Relaxed structures: La3CuSnS7

In La3CuSnS7, one S atom in 28 (site 3 of 3) was replaced by Cl, As or Se. All runs used one cell of 48 atoms, in which the atoms and the lattice relaxed.

La3CuSnS7 (P63), relaxed in r2SCAN:
{"group": "P6_3", "cell": {"a": 10.338, "c": 6.134}, "sites": [["Cu", "2a", 0, 0, 0.4548], ["La", "6c", 0.1349, 0.7781, 0.5033], ["S", "2b", "1/3", "2/3", 0.694], ["S", "6c", 0.0918, 0.5173, 0.2432], ["S", "6c", 0.096, 0.8471, 0.9693], ["Sn", "2b", "1/3", "2/3", 0.0787]]}

Cl substituting for S (site 3 of 3) in La3CuSnS7 (P63), 1 in 28, relaxed in r2SCAN:
48
Lattice="10.2209 0.0105 -0.0035 -5.1014 8.8082 0.0077 -0.0045 0.0084 12.757" pbc="T T T"
S 1.802 1.302 0.346
S 5.325 6.599 0.314
S 8.209 0.971 0.354
Cu 10.217 0.01 0.48
S 1.706 4.564 1.589
S -1.963 4.955 1.571
S 0.218 8.025 1.598
S 5.12 2.935 1.815
Sn -0.015 5.868 2.648
La 7.191 1.269 3.098
La 2.709 1.886 3.097
La 5.498 5.593 3.094
S 3.274 7.523 3.441
S -3.04 7.887 3.465
Cl -0.177 2.183 3.59
Cu 5.134 8.667 3.692
S 4.878 0.743 4.722
S 7.194 3.808 4.698
S 3.359 4.235 4.693
S 0.003 5.831 5.035
Sn 5.152 2.96 5.895
La 2.541 6.912 6.223
La -2.166 7.541 6.25
La -0.387 3.202 6.448
S 8.182 0.926 6.648
S 1.808 1.321 6.646
S 5.334 6.597 6.673
Cu -5.099 8.81 6.79
S 0.239 8.082 7.94
S 1.774 4.643 7.991
S -1.99 5.058 8.015
S 5.101 2.974 8.431
Sn 0.021 5.947 9.017
La 7.245 1.317 9.477
La 2.622 1.889 9.47
La 5.417 5.658 9.514
S -0.225 2.253 9.766
S 3.28 7.558 9.92
S -3.095 7.911 9.893
Cu -0.02 0.037 10
S 4.878 0.758 11.217
S 7.105 3.854 11.201
S 3.298 4.227 11.227
S 0.01 5.931 11.395
Sn 5.099 2.949 12.181
La -0.336 3.202 12.538
La 2.531 6.954 12.7
La -2.2 7.531 12.664

Cl substituting for S (site 3 of 3) in La3CuSnS7 (P63), 1 in 28, relaxed in PBEsol:
48
Lattice="10.1877 0.0068 0.0027 -5.088 8.7903 -0.0057 0.0032 -0.0061 12.1395" pbc="T T T"
La 2.577 6.858 0.001
S 8.141 0.903 0.218
S 1.761 1.359 0.207
S 5.374 6.583 0.173
Cu 10.18 0.008 0.286
S -2.011 4.973 1.527
S 0.269 8.042 1.547
S 1.696 4.494 1.55
S 5.113 2.916 1.951
Sn -0.017 5.865 2.567
La 7.166 1.181 3.039
La 2.636 1.926 3.028
La 5.544 5.604 3.022
S 3.297 7.432 3.171
S -2.995 7.92 3.18
Cl -0.253 2.166 3.284
Cu 5.119 8.662 3.329
S 4.818 0.734 4.598
S 7.19 3.769 4.572
S 3.36 4.264 4.563
S 0.003 5.825 4.948
Sn 5.131 2.948 5.629
La 2.579 6.841 6.034
La -2.141 7.579 6.045
S 8.132 0.861 6.201
S 1.77 1.363 6.193
La -0.445 3.17 6.194
S 5.383 6.576 6.221
Cu -5.083 8.786 6.276
S 1.758 4.554 7.634
S 0.293 8.072 7.581
S -2.024 5.061 7.659
S 5.098 2.945 8.038
Sn 0.024 5.919 8.632
La 7.209 1.217 9.096
La 2.557 1.939 9.078
La 5.497 5.648 9.109
S -0.281 2.221 9.196
Cu 10.176 0.017 9.336
S 3.307 7.463 9.281
S -3.044 7.939 9.262
S 7.134 3.79 10.639
S 4.804 0.735 10.661
S 3.312 4.267 10.66
S 0.017 5.907 11.005
Sn 5.09 2.936 11.674
La -0.412 3.178 11.978
La -2.155 7.579 12.108

Cl substituting for S (site 3 of 3) in La3CuSnS7 (P63), 1 in 28, relaxed in HSE06:
48
Lattice="10.2165 0.0107 -0.0037 -5.099 8.8014 0.0079 -0.0047 0.0086 12.6975" pbc="T T T"
S 8.18 0.967 0.344
S 1.808 1.326 0.333
S 5.339 6.574 0.302
Cu 10.212 0.011 0.48
S 1.68 4.551 1.572
S -1.961 4.978 1.551
S 0.236 8.006 1.582
S 5.119 2.932 1.806
Sn -0.017 5.866 2.64
La 7.174 1.247 3.087
La 2.702 1.903 3.084
La 5.518 5.588 3.078
S 3.265 7.496 3.419
S -3.016 7.883 3.445
Cl -0.181 2.195 3.581
Cu 5.133 8.655 3.703
S 4.856 0.755 4.688
S 7.194 3.78 4.655
S 3.381 4.243 4.655
S 0.002 5.828 5.018
Sn 5.153 2.96 5.871
La 2.556 6.891 6.197
La -2.16 7.556 6.224
La -0.406 3.195 6.429
S 8.155 0.922 6.619
S 1.816 1.342 6.62
S 5.347 6.572 6.641
Cu -5.097 8.803 6.796
S 1.752 4.63 7.945
S 0.26 8.061 7.89
S -1.987 5.079 7.968
S 5.096 2.971 8.409
Sn 0.022 5.944 8.976
La 7.232 1.297 9.438
La 2.61 1.903 9.435
La 5.432 5.657 9.479
S -0.243 2.274 9.713
S -3.071 7.909 9.845
S 3.268 7.529 9.872
Cu -0.023 0.038 9.965
S 7.101 3.828 11.139
S 4.855 0.765 11.157
S 3.315 4.237 11.169
S 0.01 5.928 11.347
Sn 5.097 2.945 12.121
La -0.361 3.2 12.48
La 2.543 6.932 12.647
La -2.193 7.547 12.61

As substituting for S (site 3 of 3) in La3CuSnS7 (P63), 1 in 28, spin-polarized, relaxed in r2SCAN:
48
Lattice="10.3501 0.0168 0.0306 -5.1605 8.9609 -0.0097 0.0357 0.0075 12.296" pbc="T T T"
S 8.233 0.843 0.144
S 1.76 1.384 0.217
S 5.478 6.759 0.225
Cu 10.325 0.031 0.33
S 1.74 4.629 1.581
S -2.028 5.219 1.559
S 0.305 8.106 1.578
S 5.17 3.015 1.884
Sn 0.012 5.94 2.614
La 7.265 1.127 2.968
La 2.609 1.999 3.108
La 5.675 5.778 3.082
As -0.349 2.351 3.163
S 3.427 7.583 3.291
S -3.112 8.132 3.288
Cu 10.32 0.083 3.398
S 7.28 3.758 4.618
S 4.895 0.817 4.681
S 3.526 4.333 4.683
S 0.037 5.998 4.975
Sn 5.256 2.986 5.678
La -2.138 7.764 6.147
La -0.408 3.21 6.192
La 2.677 6.998 6.155
Cu 0.038 0.004 6.436
S 8.311 0.872 6.411
S 1.82 1.38 6.358
S 5.521 6.749 6.353
S 1.767 4.654 7.745
S -1.987 5.168 7.738
S 0.339 8.152 7.743
S 5.228 2.997 8.039
Sn 0.039 5.991 8.751
La 7.39 1.21 9.245
La 2.573 2.002 9.21
La 5.676 5.784 9.213
S -0.263 2.23 9.411
S 3.446 7.595 9.417
S -3.053 8.112 9.406
Cu -5.13 8.963 9.481
S 4.89 0.845 10.817
S 7.223 3.833 10.824
S 3.486 4.346 10.797
S 0.032 5.991 11.109
Sn 5.197 3.008 11.818
La -0.457 3.212 12.279
La 2.68 6.96 12.266
La -2.147 7.788 12.268

As substituting for S (site 3 of 3) in La3CuSnS7 (P63), 1 in 28, spin-polarized, relaxed in PBEsol:
48
Lattice="10.2495 0.0115 0.0318 -5.1148 8.8712 -0.0119 0.0377 0.0055 11.9559" pbc="T T T"
La 2.628 6.874 0.021
La -2.158 7.724 0.012
S 8.139 0.826 0.109
S 1.739 1.398 0.146
S 5.445 6.68 0.159
Cu 10.225 0.028 0.258
S 1.727 4.531 1.545
S -2.048 5.15 1.512
S 0.315 8.037 1.557
S 5.124 2.977 1.926
Sn -0.001 5.856 2.569
La 7.207 1.101 2.95
La 5.639 5.718 3.028
La 2.565 1.99 3.059
As -0.359 2.351 3.053
S 3.4 7.476 3.128
S -3.051 8.056 3.133
Cu -0.015 0.049 3.194
S 7.252 3.721 4.499
S 4.829 0.783 4.569
S 3.468 4.32 4.564
S 0.035 5.932 4.926
Sn 5.205 2.964 5.547
La 2.662 6.903 6.008
La -2.116 7.702 6.005
S 1.799 1.387 6.125
La -0.424 3.175 6.053
S 5.484 6.667 6.121
Cu 0.034 0.006 6.16
S 8.204 0.841 6.153
S 1.769 4.577 7.546
S -2.006 5.118 7.538
S 0.35 8.097 7.531
S 5.172 2.968 7.905
Sn 0.037 5.931 8.533
La 7.307 1.173 9.008
La 2.536 1.99 8.99
La 5.632 5.729 8.999
S -0.286 2.213 9.083
S 3.406 7.494 9.107
S -3.009 8.045 9.091
Cu 5.163 8.882 9.173
S 4.831 0.8 10.529
S 7.182 3.784 10.527
S 3.434 4.324 10.519
S 0.034 5.941 10.887
Sn 5.149 2.968 11.525
La -0.469 3.178 11.935

As substituting for S (site 3 of 3) in La3CuSnS7 (P63), 1 in 28, spin-polarized, relaxed in HSE06:
48
Lattice="10.3481 0.022 0.0384 -5.155 8.9545 -0.0122 0.0452 0.0095 12.211" pbc="T T T"
S 8.203 0.843 0.134
S 1.758 1.41 0.222
S 5.496 6.737 0.218
Cu 10.317 0.034 0.342
S -2.023 5.232 1.542
S 1.723 4.614 1.563
S 0.321 8.08 1.562
S 5.166 3.015 1.889
Sn 0.015 5.926 2.601
La 7.259 1.105 2.95
La 2.598 2.015 3.112
As -0.374 2.381 3.132
La 5.701 5.788 3.075
S 3.421 7.556 3.26
S -3.082 8.137 3.258
Cu 10.314 0.088 3.389
S 4.887 0.83 4.648
S 7.298 3.732 4.576
S 3.563 4.342 4.654
S 0.047 5.992 4.954
Sn 5.276 2.984 5.644
La 2.702 6.985 6.121
La -2.121 7.778 6.109
La -0.417 3.206 6.173
S 1.838 1.408 6.3
S 5.549 6.73 6.306
Cu 0.048 0.006 6.386
S 8.294 0.871 6.37
S 1.76 4.649 7.69
S -1.974 5.191 7.683
S 0.366 8.14 7.684
S 5.242 3.001 7.997
Sn 0.05 5.995 8.696
La 7.389 1.194 9.196
La 2.569 2.02 9.153
La 5.706 5.792 9.166
S -0.271 2.252 9.328
S 3.449 7.571 9.348
S -3.016 8.117 9.332
Cu -5.119 8.96 9.415
S 4.875 0.862 10.742
S 7.224 3.813 10.749
S 3.513 4.355 10.718
S 0.042 5.994 11.045
Sn 5.201 3.01 11.747
La -0.469 3.214 12.191
La 2.705 6.945 12.196
La -2.132 7.808 12.198

Se substituting for S (site 3 of 3) in La3CuSnS7 (P63), 1 in 28, relaxed in r2SCAN:
48
Lattice="10.3659 0.0061 -0.0061 -5.1777 8.9641 0.0055 -0.0071 0.0033 12.2624" pbc="T T T"
S 8.281 0.858 0.167
S 1.785 1.377 0.168
S 5.488 6.745 0.185
Cu 0 0.005 0.261
S 1.739 4.652 1.564
S -2.019 5.176 1.57
S 0.296 8.139 1.579
S 5.2 2.997 1.868
Sn 0.01 5.971 2.591
La 7.313 1.165 3.042
La 2.603 1.982 3.025
La 5.653 5.766 3.052
Se -0.315 2.302 3.212
S 3.4 7.58 3.247
S -3.089 8.107 3.259
Cu 5.19 8.926 3.328
S 7.201 3.798 4.643
S 3.457 4.327 4.633
S 4.874 0.827 4.66
S -0.001 5.981 4.953
Sn 5.178 3 5.657
La 2.641 6.973 6.117
La -2.186 7.768 6.123
La -0.465 3.206 6.176
S 8.279 0.855 6.316
S 1.774 1.375 6.329
S 5.483 6.74 6.312
Cu 5.183 8.97 6.398
S 1.725 4.647 7.721
S -2.028 5.173 7.724
S 0.301 8.149 7.708
S 5.175 2.994 8.015
Sn 0.002 5.994 8.724
La 7.357 1.203 9.18
La 2.537 1.997 9.187
La 5.637 5.777 9.179
S -0.309 2.232 9.372
S 3.402 7.596 9.377
S -3.106 8.113 9.385
Cu 10.358 0.009 9.453
S 4.878 0.83 10.77
S 7.204 3.818 10.766
S 3.459 4.337 10.772
S 0 5.988 11.081
Sn 5.182 2.994 11.77
La -0.469 3.207 12.241
La 2.642 6.981 12.245
La -2.189 7.764 12.243

Se substituting for S (site 3 of 3) in La3CuSnS7 (P63), 1 in 28, relaxed in PBEsol:
48
Lattice="10.2563 0.0062 -0.005 -5.1228 8.8677 0.0028 -0.0058 0.0005 11.9546" pbc="T T T"
La 2.63 6.895 0.012
La -2.156 7.692 0.01
S 8.177 0.843 0.12
S 1.765 1.384 0.119
S 5.447 6.662 0.129
Cu -0.001 0.006 0.194
S 1.742 4.569 1.529
S -2.032 5.111 1.534
S 0.306 8.077 1.547
S 5.147 2.963 1.903
Sn 0.009 5.899 2.548
La 7.235 1.139 3
La 2.565 1.969 2.983
La 5.608 5.705 3.002
Se -0.329 2.291 3.096
S 3.366 7.475 3.115
S -3.036 8.026 3.125
Cu 5.138 8.83 3.181
S 7.161 3.758 4.534
S 3.401 4.309 4.524
S 4.81 0.786 4.555
S -0.001 5.914 4.908
Sn 5.124 2.969 5.539
La -0.472 3.168 6.046
La 2.623 6.887 5.989
La -2.16 7.694 5.994
S 8.174 0.835 6.108
S 1.758 1.381 6.115
S 5.443 6.656 6.104
Cu 10.252 0.006 6.162
S 1.728 4.568 7.535
S -2.04 5.112 7.538
S 0.312 8.092 7.517
S 5.121 2.962 7.896
Sn 0.003 5.929 8.525
La 7.276 1.176 8.976
La 2.503 1.982 8.98
La 5.59 5.718 8.978
S -0.322 2.215 9.088
S 3.365 7.493 9.092
S -3.054 8.035 9.099
Cu 10.249 0.007 9.152
S 4.813 0.786 10.507
S 7.159 3.778 10.501
S 3.401 4.314 10.51
S 0.002 5.928 10.881
Sn 5.126 2.958 11.499
La -0.473 3.171 11.943

Se substituting for S (site 3 of 3) in La3CuSnS7 (P63), 1 in 28, relaxed in HSE06:
48
Lattice="10.3582 0.006 -0.0057 -5.1739 8.9552 0.0056 -0.0066 0.0037 12.1967" pbc="T T T"
S 8.25 0.855 0.162
S 1.795 1.397 0.162
S 5.497 6.718 0.181
Cu 0 0.006 0.269
S 1.721 4.639 1.548
S -2.016 5.187 1.555
S 0.311 8.118 1.564
S 5.194 2.993 1.866
Sn 0.009 5.963 2.58
La 7.302 1.15 3.03
La 2.591 1.992 3.016
La 5.663 5.764 3.043
Se -0.329 2.319 3.187
S 3.387 7.551 3.226
S -3.064 8.101 3.237
Cu 5.186 8.922 3.318
S 4.856 0.836 4.628
S 7.194 3.775 4.61
S 3.473 4.331 4.602
S 0 5.976 4.935
Sn 5.175 2.997 5.629
La -0.479 3.201 6.149
La 2.649 6.956 6.091
La -2.179 7.775 6.097
S 8.25 0.853 6.28
S 1.784 1.397 6.291
S 5.492 6.714 6.274
Cu 5.18 8.962 6.371
S 1.707 4.635 7.673
S -2.023 5.186 7.675
S 0.316 8.13 7.659
S 5.172 2.991 7.981
Sn 0.002 5.988 8.68
La 7.348 1.188 9.137
La 2.525 2.006 9.144
La 5.648 5.774 9.136
S -0.322 2.25 9.318
S 3.389 7.567 9.323
S -3.079 8.107 9.331
Cu 10.35 0.01 9.41
S 4.86 0.84 10.705
S 7.196 3.796 10.701
S 3.473 4.34 10.707
S 0.001 5.984 11.03
Sn 5.178 2.991 11.709
La -0.483 3.202 12.18
La 2.65 6.963 12.187
La -2.182 7.771 12.184
